Relaxed structures: HfTiSe4

In HfTiSe4, every Se atom was replaced by S or Te. Each began in the structure of HfTiSe4, and the atoms and the lattice relaxed within its symmetry.

HfTiS4 (Cmmm), relaxed in r2SCAN (VASP):
{"group": "Cmmm", "cell": {"a": 8.385, "b": 8.448, "c": 3.572}, "sites": [["Hf", "2b", 0, 0.5, 0], ["S", "4g", 0.1911, 0, 0], ["S", "4j", 0, 0.2963, 0.5], ["Ti", "2d", 0, 0, 0.5]]}

HfTiTe4 (Cmmm), relaxed in PBEsol (VASP):
{"group": "Cmmm", "cell": {"a": 9.567, "b": 9.664, "c": 3.782}, "sites": [["Hf", "2b", 0, 0.5, 0], ["Te", "4g", 0.1991, 0, 0], ["Te", "4j", 0, 0.2889, 0.5], ["Ti", "2d", 0, 0, 0.5]]}

HfTiS4 (Cmmm), held on the lattice of HfTiSe4, relaxed in r2SCAN (VASP):
{"group": "Cmmm", "cell": {"a": 8.834, "b": 8.92, "c": 3.708}, "sites": [["Hf", "2b", 0, 0.5, 0], ["S", "4g", 0.1838, 0, 0], ["S", "4j", 0, 0.3065, 0.5], ["Ti", "2d", 0, 0, 0.5]]}

HfTiS4 (Cmmm), held on the lattice of HfTiSe4, relaxed in PBEsol (VASP):
{"group": "Cmmm", "cell": {"a": 8.802, "b": 8.891, "c": 3.618}, "sites": [["Hf", "2b", 0, 0.5, 0], ["S", "4g", 0.1855, 0, 0], ["S", "4j", 0, 0.3036, 0.5], ["Ti", "2d", 0, 0, 0.5]]}
